Crystal record: Pt5Zn3 (Cmmm)

The starting structure is a calculated one, made by putting other elements into a structure from the Materials Project or the Crystallography Open Database and relaxing it with the learned potential PET-OMat.

How was it computed?
VASP relaxed the cell in r2SCAN, with PBE PAW potentials (Zn, Pt), a 450 eV cutoff, Gaussian smearing of 0.1 eV. That geometry also served for the hybrid HSE06 (VASP). A copy was also relaxed with PBEsol (VASP) and the machine-learned potential MACE-MPA-0.

Computing times, on virtual CPUs of a shared AMD EPYC server
Method | k-points | One run
r2SCAN (VASP) | 7×7×10 | not given
r2SCAN (GPAW) | 7×7×10 | 6.5 min on 8 CPUs
PBEsol (VASP) | 7×7×10 | not given
TM (VASP) | 7×7×10 | not given
LAK (VASP) | 7×7×10 | not given
HSE06 (VASP) | 6×6×8 | not given
MACE-MPA-0 | n/a | under 1 s on 1 CPU
One run is the wall time to compute the 8-atom cell from scratch, at fixed geometry with those k-points, plus any analysis of its bands, orbitals and charges, which differs between methods. HSE06 (VASP) takes its exact exchange from every second k-point along each axis.

HSE06 tends to make a metal's bands too wide and its moments too large, so a GGA is often nearer to measurement. The density of states is a broadened average over interpolated bands, and can be 20% or more from the value at the Fermi level itself.

Where are the atoms?
The crystal is orthorhombic (Cmmm). Its primitive cell in POSCAR format:
Pt5Zn3
1.0
0 -3.9724 -3.6942
0 3.9724 -3.6942
3.972 0 0
Zn Pt
3 5
Direct
0.5 0.5 0
0.7674 0.2326 0.5
0.2326 0.7674 0.5
0 0 0
0 0.5 0
0.5 0 0
0.2728 0.2728 0.5
0.7272 0.7272 0.5

What does the calculation predict?
Property | r2SCAN | HSE06 | PBEsol | MACE-MPA-0
Formation energy (eV/atom) | −0.490 | n/a | −0.436 | −0.456
Volume per atom (Å³) | 14.57 | n/a | 14.31 | 14.86
Bulk modulus (GPa) | n/a | n/a | n/a | 187
Density of states at E_F (states/eV per atom) | 0.51 | 0.37 | 0.54 | n/a
Highest phonon at Γ (cm⁻¹) | n/a | n/a | 215 | 194

It has no band gap in r2SCAN, and the states at the Fermi level are mainly Pt d. It has none in HSE06 either.

What is known of its stability?
At 0 K, PBEsol finds no imaginary vibration at the zone centre.